Relaxed structures: CdZn2SSe2

A uniaxial stress strained CdZn2SSe2 along [100]. Positive strain is tensile. Indices refer to the conventional cell of the ordered crystal (Cm). The atoms and the rest of the lattice relaxed, so that the only stress is the imposed one.

CdZn2SSe2 (Cm), -1% uniaxial strain along [100], relaxed in PBE (GPAW):
{"group": "Cm", "cell": {"a": 13.432, "b": 4.07, "c": 5.813, "beta": 114.82}, "sites": [["Cd", "2a", 0.1604, 0.5, 0.6509], ["S", "2a", 0.4913, 0, 0.2252], ["Se", "2a", 0.1667, 0, 0.9471], ["Se", "2a", 0.3438, 0.5, 0.5811], ["Zn", "2a", 0.3414, 0, 0.3342], ["Zn", "2a", 0.4964, 0.5, 0.0114]]}

CdZn2SSe2 (Cm), -0.5% uniaxial strain along [100], relaxed in PBE (GPAW):
{"group": "Cm", "cell": {"a": 13.5, "b": 4.067, "c": 5.805, "beta": 114.92}, "sites": [["Cd", "2a", 0.1608, 0.5, 0.6508], ["S", "2a", 0.4911, 0, 0.2256], ["Se", "2a", 0.1664, 0, 0.9474], ["Se", "2a", 0.3436, 0.5, 0.5812], ["Zn", "2a", 0.3415, 0, 0.3338], ["Zn", "2a", 0.4965, 0.5, 0.0113]]}

CdZn2SSe2 (Cm), +0.5% uniaxial strain along [100], relaxed in PBE (GPAW):
{"group": "Cm", "cell": {"a": 13.635, "b": 4.062, "c": 5.79, "beta": 115.12}, "sites": [["Cd", "2a", 0.1614, 0.5, 0.6505], ["S", "2a", 0.4908, 0, 0.2262], ["Se", "2a", 0.166, 0, 0.948], ["Se", "2a", 0.3431, 0.5, 0.5814], ["Zn", "2a", 0.3418, 0, 0.3329], ["Zn", "2a", 0.4969, 0.5, 0.011]]}

CdZn2SSe2 (Cm), +1% uniaxial strain along [100], relaxed in PBE (GPAW):
{"group": "Cm", "cell": {"a": 13.657, "b": 4.06, "c": 5.782, "beta": 114.79}, "sites": [["Cd", "2a", 0.1617, 0.5, 0.6731], ["S", "2a", 0.4907, 0, 0.7549], ["Se", "2a", 0.1658, 0, 0.3833], ["Se", "2a", 0.3429, 0.5, 0.1044], ["Zn", "2a", 0.3419, 0, 0.3512], ["Zn", "2a", 0.497, 0.5, 0.9831]]}

CdZn2SSe2 (Cm), +1% uniaxial strain along [100], other dimensions held, relaxed in PBE (GPAW):
{"group": "Cm", "cell": {"a": 13.673, "b": 4.065, "c": 5.808, "beta": 114.97}, "sites": [["Cd", "2a", 0.1616, 0.5, 0.6727], ["S", "2a", 0.4908, 0, 0.755], ["Se", "2a", 0.1659, 0, 0.3837], ["Se", "2a", 0.343, 0.5, 0.1045], ["Zn", "2a", 0.3418, 0, 0.351], ["Zn", "2a", 0.4969, 0.5, 0.9831]]}
